Relaxed structures: KZnSb

Films of KZnSb with (11-20) faces were cut to different thicknesses. Each has the bulk's composition, and bare surfaces. The in-plane lattice was held at the bulk's, and all atoms relaxed.

KZnSb (P63/mmc), relaxed in HSE06 (VASP):
{"group": "P6_3/mmc", "cell": {"a": 4.548, "c": 10.657}, "sites": [["K", "2a", 0, 0, 0], ["Sb", "2d", "1/3", "2/3", 0.75], ["Zn", "2c", "1/3", "2/3", 0.25]]}

KZnSb (P63/mmc), relaxed in PBEsol (Quantum ESPRESSO):
{"group": "P6_3/mmc", "cell": {"a": 4.488, "c": 10.335}, "sites": [["K", "2a", 0, 0, 0], ["Sb", "2d", "1/3", "2/3", 0.75], ["Zn", "2c", "1/3", "2/3", 0.25]]}

The (11-20) surface of KZnSb (P63/mmc), 4.5 Å film, relaxed in HSE06 (VASP):
12
Lattice="10.6592 0 0 0 7.8769 0 0 0 15.2439" pbc="T T F"
Sb 2.665 1.482 6.157
K 0 3.938 6.155
K 5.33 3.938 6.155
Sb 7.994 6.395 6.157
Zn 7.994 0.808 7.195
Zn 2.665 7.069 7.195
Zn 2.665 3.131 8.049
Zn 7.994 4.746 8.049
K 0 0 9.089
K 5.33 0 9.089
Sb 7.994 2.456 9.087
Sb 2.665 5.421 9.087

The (11-20) surface of KZnSb (P63/mmc), 4.5 Å film, relaxed in PBEsol (Quantum ESPRESSO):
12
Lattice="10.3352 0 0 0 7.7731 0 0 0 15.2439" pbc="T T F"
Sb 2.584 1.322 6.167
Sb 7.751 6.451 6.167
K 0 3.887 6.255
K 5.168 3.887 6.255
Zn 7.751 0.957 7.178
Zn 2.584 6.816 7.178
Zn 2.584 2.929 8.065
Zn 7.751 4.844 8.065
K 0 0 8.989
K 5.168 0 8.989
Sb 7.751 2.564 9.077
Sb 2.584 5.209 9.077

The (11-20) surface of KZnSb (P63/mmc), 4.5 Å film, relaxed in r2SCAN (VASP):
12
Lattice="10.5577 0 0 0 7.8384 0 0 0 15.2439" pbc="T T F"
Sb 2.639 1.35 6.175
K 0 3.919 6.245
K 5.279 3.919 6.245
Sb 7.918 6.488 6.175
Zn 7.918 0.934 7.188
Zn 2.639 6.904 7.188
Zn 2.639 2.985 8.056
Zn 7.918 4.853 8.056
K 0 0 8.999
K 5.279 0 8.999
Sb 7.918 2.569 9.069
Sb 2.639 5.269 9.069

The (11-20) surface of KZnSb (P63/mmc), 6.7 Å film, relaxed in HSE06 (VASP):
18
Lattice="10.6592 0 0 0 7.8769 0 0 0 17.4878" pbc="T T F"
Sb 2.665 1.576 6.244
Sb 7.994 6.301 6.244
K 0 3.938 6.392
K 5.33 3.938 6.392
Zn 7.994 0.79 7.036
Zn 2.665 7.087 7.036
K 0 0 8.744
K 5.33 0 8.744
Zn 2.665 2.274 8.744
Sb 7.994 2.735 8.744
Sb 2.665 5.142 8.744
Zn 7.994 5.602 8.744
Zn 7.994 0.79 10.452
Zn 2.665 7.087 10.452
K 0 3.938 11.096
K 5.33 3.938 11.096
Sb 2.665 1.576 11.244
Sb 7.994 6.301 11.244

The (11-20) surface of KZnSb (P63/mmc), 6.7 Å film, relaxed in PBEsol (Quantum ESPRESSO):
18
Lattice="10.3352 0 0 0 7.7731 0 0 0 17.4878" pbc="T T F"
Sb 2.584 1.509 6.262
Sb 7.751 6.264 6.262
K 0 3.887 6.409
K 5.168 3.887 6.409
Zn 7.751 0.836 7.065
Zn 2.584 6.937 7.065
K 0 0 8.744
K 5.168 0 8.744
Zn 2.584 2.207 8.744
Sb 7.751 2.781 8.744
Sb 2.584 4.992 8.744
Zn 7.751 5.567 8.744
Zn 7.751 0.836 10.423
Zn 2.584 6.937 10.423
K 0 3.887 11.079
K 5.168 3.887 11.079
Sb 2.584 1.509 11.226
Sb 7.751 6.264 11.226

The (11-20) surface of KZnSb (P63/mmc), 6.7 Å film, relaxed in r2SCAN (VASP):
18
Lattice="10.5577 0 0 0 7.8384 0 0 0 17.4878" pbc="T T F"
Sb 2.639 1.513 6.258
Sb 7.918 6.326 6.258
K 0 3.919 6.384
K 5.279 3.919 6.384
Zn 7.918 0.835 7.063
Zn 2.639 7.003 7.063
K 0 0 8.744
K 5.279 0 8.744
Zn 2.639 2.232 8.744
Sb 7.918 2.783 8.744
Sb 2.639 5.056 8.744
Zn 7.918 5.607 8.744
Zn 7.918 0.835 10.425
Zn 2.639 7.003 10.425
K 0 3.919 11.104
K 5.279 3.919 11.104
Sb 2.639 1.513 11.229
Sb 7.918 6.326 11.229

The (11-20) surface of KZnSb (P63/mmc), 9.0 Å film, relaxed in HSE06 (VASP):
24
Lattice="10.6592 0 0 0 7.8769 0 0 0 19.7317" pbc="T T F"
Sb 2.665 1.572 6.221
Sb 7.994 6.305 6.221
K 0 3.938 6.32
K 5.33 3.938 6.32
Zn 7.994 0.778 7.029
Zn 2.665 7.099 7.029
Zn 2.665 2.511 8.626
Zn 7.994 5.366 8.626
Sb 7.994 2.663 8.744
Sb 2.665 5.214 8.744
K 0 0 8.848
K 5.33 0 8.848
K 0 3.938 10.884
K 5.33 3.938 10.884
Sb 2.665 1.275 10.988
Sb 7.994 6.602 10.988
Zn 7.994 1.428 11.106
Zn 2.665 6.449 11.106
Zn 2.665 3.161 12.703
Zn 7.994 4.716 12.703
K 0 0 13.412
K 5.33 0 13.412
Sb 7.994 2.367 13.511
Sb 2.665 5.51 13.511

The (11-20) surface of KZnSb (P63/mmc), 9.0 Å film, relaxed in PBEsol (Quantum ESPRESSO):
24
Lattice="10.3352 0 0 0 7.7731 0 0 0 19.7317" pbc="T T F"
Sb 2.584 1.511 6.25
Sb 7.751 6.262 6.25
K 0 3.887 6.375
K 5.168 3.887 6.375
Zn 7.751 0.821 7.048
Zn 2.584 6.952 7.048
Zn 2.584 2.435 8.64
Zn 7.751 5.338 8.64
K 0 0 8.842
K 5.168 0 8.842
Sb 7.751 2.678 8.758
Sb 2.584 5.095 8.758
K 0 3.887 10.889
K 5.168 3.887 10.889
Sb 2.584 1.209 10.974
Sb 7.751 6.564 10.974
Zn 7.751 1.451 11.092
Zn 2.584 6.322 11.092
Zn 2.584 3.065 12.684
Zn 7.751 4.708 12.684
K 0 0 13.357
K 5.168 0 13.357
Sb 7.751 2.376 13.482
Sb 2.584 5.397 13.482

The (11-20) surface of KZnSb (P63/mmc), 9.0 Å film, relaxed in r2SCAN (VASP):
24
Lattice="10.5577 0 0 0 7.8384 0 0 0 19.7317" pbc="T T F"
Sb 2.639 1.524 6.243
Sb 7.918 6.314 6.243
K 0 3.919 6.329
K 5.279 3.919 6.329
Zn 7.918 0.806 7.06
Zn 2.639 7.032 7.06
Zn 2.639 2.474 8.634
Zn 7.918 5.364 8.634
K 0 0 8.831
K 5.279 0 8.831
Sb 7.918 2.684 8.755
Sb 2.639 5.155 8.755
K 0 3.919 10.9
K 5.279 3.919 10.9
Sb 2.639 1.236 10.977
Sb 7.918 6.603 10.977
Zn 7.918 1.445 11.098
Zn 2.639 6.393 11.098
Zn 2.639 3.113 12.672
Zn 7.918 4.725 12.672
K 0 0 13.403
K 5.279 0 13.403
Sb 7.918 2.395 13.489
Sb 2.639 5.443 13.489
